Relaxed structures: AgGaO2

Films of AgGaO2 with (11-20) faces were cut to different thicknesses. Each has the bulk's composition, and bare surfaces. Indices refer to the conventional cell of the ordered crystal (P3m1). The in-plane lattice was held at the bulk's, and all atoms relaxed.

The (11-20) surface of AgGaO2 (P3m1), 4.6 Å film, relaxed in LDA (Quantum ESPRESSO):
12
Lattice="6.124 0 0 0 5.3557 0 0 0 16.0951" pbc="T T F"
O 4.198 4.611 6.082
O 0.782 2.421 6.537
Ag 2.552 3.48 6.518
Ga 5.55 3.669 6.704
Ag 3.538 0.392 8.048
Ga 0.289 1.392 8.048
O 4.795 2.429 8.048
O 0.233 4.915 8.048
Ga 5.55 3.669 9.391
O 0.782 2.421 9.558
Ag 2.552 3.48 9.577
O 4.198 4.611 10.013

The (11-20) surface of AgGaO2 (P3m1), 6.2 Å film, relaxed in LDA (Quantum ESPRESSO):
16
Lattice="6.124 0 0 0 5.3557 0 0 0 17.6426" pbc="T T F"
O 4.145 4.708 6.337
O 0.764 2.493 6.604
Ag 2.513 3.537 6.644
Ga 5.451 3.66 6.893
O 4.631 2.187 7.79
Ga 0.152 1.341 7.929
O 0.481 4.881 7.992
Ag 3.167 0.401 8.228
Ag 3.167 3.079 9.415
O 0.481 2.203 9.651
Ga 0.152 4.019 9.714
O 4.631 4.865 9.852
Ga 5.451 0.982 10.749
Ag 2.513 0.859 10.998
O 0.764 5.17 11.039
O 4.145 2.03 11.305

The (11-20) surface of AgGaO2 (P3m1), 7.7 Å film, relaxed in LDA (Quantum ESPRESSO):
20
Lattice="6.124 0 0 0 5.3557 0 0 0 19.1901" pbc="T T F"
O 4.159 4.469 6.098
O 0.752 2.349 6.547
Ag 2.565 3.288 6.504
Ga 5.553 3.654 6.835
Ag 3.464 0.757 7.614
Ga 0.337 1.345 8.071
O 0.1 4.884 8.126
O 4.98 2.533 8.275
O 1.31 1.678 9.595
Ag 2.325 3.47 9.595
Ga 5.188 3.98 9.595
O 3.678 5.014 9.595
O 4.98 2.533 10.916
Ga 0.337 1.345 11.119
O 0.1 4.884 11.064
Ag 3.464 0.757 11.576
Ga 5.553 3.654 12.355
O 0.752 2.349 12.643
Ag 2.565 3.288 12.686
O 4.159 4.469 13.092

The (11-20) surface of AgGaO2 (P3m1), 9.3 Å film, relaxed in LDA (Quantum ESPRESSO) (doubtful: the cells may differ in a second way, such as a distortion that only some of them made, so their differences needn't come from the stated change):
24
Lattice="6.124 0 0 0 5.3557 0 0 0 20.7376" pbc="T T F"
O 3.945 4.326 6.129
Ag 2.357 3.031 6.513
O 0.425 2.263 6.656
Ga 5.457 3.764 6.89
Ag 2.766 0.334 7.401
O 0.513 4.923 7.848
Ga 6.052 1.359 8.26
O 4.824 2.937 8.48
Ag 2.953 2.442 9.259
O 5.005 0.444 9.604
O 0.936 2.247 9.674
Ga 5.907 4.066 9.671
Ga 5.907 1.388 11.067
O 5.005 3.122 11.134
O 0.936 4.925 11.064
Ag 2.953 5.12 11.479
O 4.824 0.259 12.258
Ga 6.052 4.037 12.477
O 0.513 2.245 12.889
Ag 2.766 3.012 13.337
Ga 5.457 1.086 13.847
O 0.425 4.94 14.082
Ag 2.357 0.353 14.225
O 3.945 1.648 14.609
